Relaxed structures: Fe5Co4Pd

Films of Fe5Co4Pd were cut with (110) or (101) faces. Each has the bulk's composition, and bare surfaces. Indices refer to the conventional cell of the ordered crystal (P4/m). On the cubic axes of the simpler crystal in which Co and Pd aren't told apart, (110) is of the type {310} and (101) is of the type {521}. The in-plane lattice was held at the bulk's, and all atoms relaxed.

Fe5Co4Pd (P4/m), spin-polarized, relaxed in r2SCAN:
{"group": "P4/m", "cell": {"a": 6.443, "c": 2.878}, "sites": [["Co", "4k", 0.1054, 0.2979, 0.5], ["Fe", "1a", 0, 0, 0], ["Fe", "4j", 0.1828, 0.6043, 0], ["Pd", "1d", 0.5, 0.5, 0.5]]}

Fe5Co4Pd (P4/m), spin-polarized, relaxed in PBEsol:
{"group": "P4/m", "cell": {"a": 6.355, "c": 2.843}, "sites": [["Co", "4k", 0.1096, 0.2943, 0.5], ["Fe", "1a", 0, 0, 0], ["Fe", "4j", 0.179, 0.602, 0], ["Pd", "1d", 0.5, 0.5, 0.5]]}

The (110) surface of Fe5Co4Pd (P4/m), 9.0 Å film, spin-polarized, relaxed in r2SCAN:
20
Lattice="2.8778 0 0 0 9.1118 0 0 0 21.2952" pbc="T T F"
Fe 0 7.866 6.512
Co 1.439 3.84 6.764
Fe 0 2.079 7.324
Co 1.439 6.383 7.592
Pd 1.439 0.076 8.2
Fe 0 4.578 8.45
Co 1.439 2.726 9.286
Fe 0 7.236 9.313
Fe 0 0.94 10.222
Co 1.439 5.446 10.255
Co 1.439 8.221 11.04
Fe 0 3.616 11.074
Co 1.439 1.83 12.009
Fe 0 6.432 11.982
Fe 0 9.09 12.845
Pd 1.439 4.48 13.095
Co 1.439 7.285 13.704
Fe 0 2.477 13.971
Co 1.439 0.716 14.531
Fe 0 5.802 14.783

The (110) surface of Fe5Co4Pd (P4/m), 9.0 Å film, spin-polarized, relaxed in PBEsol:
20
Lattice="2.8432 0 0 0 8.9878 0 0 0 21.2952" pbc="T T F"
Fe 0 7.716 6.574
Co 1.422 3.838 6.832
Fe 0 2.084 7.348
Co 1.422 6.248 7.598
Pd 1.422 0.115 8.188
Fe 0 4.511 8.534
Co 1.422 2.686 9.299
Fe 0 7.154 9.303
Fe 0 0.914 10.214
Co 1.422 5.4 10.267
Co 1.422 8.082 11.028
Fe 0 3.58 11.081
Co 1.422 1.808 11.996
Fe 0 6.328 11.992
Fe 0 8.971 12.762
Pd 1.422 4.379 13.108
Co 1.422 7.233 13.698
Fe 0 2.41 13.947
Co 1.422 0.656 14.463
Fe 0 5.766 14.722

The (101) surface of Fe5Co4Pd (P4/m), 10.4 Å film, spin-polarized, relaxed in r2SCAN:
40
Lattice="6.443 0 0 0 7.0565 0 0 0 22.8515" pbc="T T F"
Co 4.535 0.059 6.628
Fe 1.165 3.835 6.574
Fe 3.932 4.846 7.028
Co 0.653 1.21 7.066
Pd 3.203 2.386 7.383
Fe 6.426 5.924 7.483
Fe 2.49 6.917 7.84
Co 5.78 3.597 8.062
Fe 5.256 1.18 8.489
Co 1.92 4.707 8.582
Fe 1.215 2.375 9.009
Co 4.496 5.904 9.102
Fe 3.882 3.6 9.58
Co 0.679 7.047 9.604
Pd 3.217 1.156 10.098
Fe 6.431 4.71 10.127
Co 5.784 2.364 10.63
Fe 2.546 5.792 10.629
Co 1.925 3.505 11.15
Fe 5.257 7.034 11.152
Fe 1.186 1.195 11.7
Co 4.518 4.724 11.702
Fe 3.897 2.436 12.222
Co 0.659 5.865 12.222
Fe 0.012 3.519 12.725
Pd 3.226 0.016 12.753
Co 5.764 1.182 13.248
Fe 2.561 4.629 13.271
Co 1.947 2.324 13.749
Fe 5.228 5.854 13.842
Co 4.523 3.522 14.27
Fe 1.187 7.049 14.363
Co 0.663 4.632 14.79
Fe 3.953 1.312 15.012
Fe 0.017 2.305 15.369
Pd 3.24 5.843 15.469
Fe 2.511 3.383 15.824
Co 5.79 7.019 15.785
Co 1.908 1.113 16.224
Fe 5.278 4.394 16.277

The (101) surface of Fe5Co4Pd (P4/m), 10.4 Å film, spin-polarized, relaxed in PBEsol:
40
Lattice="6.3553 0 0 0 6.9623 0 0 0 22.8515" pbc="T T F"
Co 4.484 0.052 6.734
Fe 1.169 3.722 6.675
Co 0.65 1.227 7.143
Fe 3.855 4.782 7.099
Pd 3.203 2.325 7.401
Fe 6.337 5.832 7.545
Fe 2.44 6.829 7.867
Co 5.681 3.551 8.092
Fe 5.208 1.175 8.563
Co 1.892 4.664 8.624
Fe 1.206 2.373 9.047
Co 4.433 5.842 9.131
Fe 3.815 3.555 9.606
Co 0.686 6.95 9.618
Pd 3.158 1.118 10.068
Fe 6.333 4.65 10.14
Co 5.703 2.341 10.648
Fe 2.523 5.709 10.67
Co 1.893 3.454 11.152
Fe 5.19 6.941 11.16
Fe 1.165 1.178 11.691
Co 4.463 4.665 11.699
Fe 3.832 2.41 12.181
Co 0.653 5.778 12.203
Fe 0.022 3.469 12.712
Pd 3.198 0.038 12.783
Co 5.669 1.168 13.233
Fe 2.541 4.564 13.246
Co 1.923 2.276 13.721
Fe 5.15 5.746 13.805
Co 4.464 3.455 14.228
Fe 1.147 6.944 14.288
Co 0.674 4.567 14.759
Fe 3.915 1.29 14.984
Fe 0.018 2.287 15.306
Pd 3.152 5.794 15.451
Co 5.705 6.892 15.708
Fe 2.5 3.336 15.752
Co 1.871 1.105 16.118
Fe 5.187 4.397 16.177
